Relaxed structures: LaCuO2

In LaCuO2, every La atom was replaced by Y, In or Nd. Each began in the structure of LaCuO2, and the atoms and the lattice relaxed within its symmetry.

NdCuO2 (R-3m), spin-polarized, relaxed in PBE (VASP):
{"group": "R-3m", "cell": {"a": 3.737, "c": 17.071}, "sites": [["Cu", "3a", 0, 0, 0], ["Nd", "3b", 0, 0, 0.5], ["O", "6c", 0, 0, 0.1067]]}

InCuO2 (R-3m), held on the lattice of LaCuO2, relaxed in PBE (VASP):
{"group": "R-3m", "cell": {"a": 3.86, "c": 17.083}, "sites": [["Cu", "3a", 0, 0, 0], ["In", "3b", 0, 0, 0.5], ["O", "6c", 0, 0, 0.1091]]}
